Orthorhombic Cu3ScS4 from first principles

This crystal was built from Mg3ScS4 (Cmmm) by replacing Mg by Cu.

How was it computed?
Structure relaxed by r2SCAN in a DFT program. Relaxed separately: the hybrid HSE06, PBEsol and the machine-learned potential PET-OMat-S.

Computing times, on virtual CPUs of a shared Intel Xeon server
Method | k-points | One run
r2SCAN | 7×7×11 | 1.9 min on 1 CPU
PBEsol | 7×7×11 | 50 s on 1 CPU
HSE06 | 6×6×9 | 1.7 min on 6 CPUs
PET-OMat-S | n/a | under 1 s on 1 CPU
One run is the wall time to compute the 8-atom cell from scratch, at fixed geometry with those k-points, plus any analysis of its bands, orbitals and charges, which differs between methods.

A machine-learned potential finds that this structure, once disturbed, distorts and gains at least 55 meV per atom. The formation energy's elemental references include the S8 molecule. HSE06 tends to make a metal's bands too wide and its moments too large, so a GGA is often nearer to measurement. The density of states is a broadened average over interpolated bands, and can be 20% or more from the value at the Fermi level itself.

Where are the atoms?
The crystal is orthorhombic (Cmmm). Its primitive cell in POSCAR format:
Cu3ScS4
1.0
3.5475 -4.9455 0
3.5475 4.9455 0
0 0 3.5968
Cu S Sc
3 4 1
Direct
0 0 0
0 0.5 0.5
0.5 0 0.5
0.2455 0.2455 0.5
0.7545 0.7545 0.5
0.7587 0.2413 0
0.2413 0.7587 0
0.5 0.5 0

What is known of its stability?
At 0 K, PBEsol finds it unstable, with imaginary vibration at the zone centre (down to 108i cm⁻¹).

What does the calculation predict?
Formation energy (eV/atom): r2SCAN gives −0.755, HSE06 gives −0.664, PBEsol gives −0.656, PET-OMat-S gives −0.586
Volume per atom (Å³): r2SCAN gives 15.78, HSE06 gives 15.93, PBEsol gives 15.17, PET-OMat-S gives 15.92
Density of states at E_F (states/eV per atom): r2SCAN gives 0.58, HSE06 gives 0.40, PBEsol gives 0.53
Highest phonon at Γ (cm⁻¹): HSE06 gives 331, PBEsol gives 339, PET-OMat-S gives 317

It has no band gap in r2SCAN, and the states at the Fermi level are mainly S p and Cu d. It has none in HSE06 either.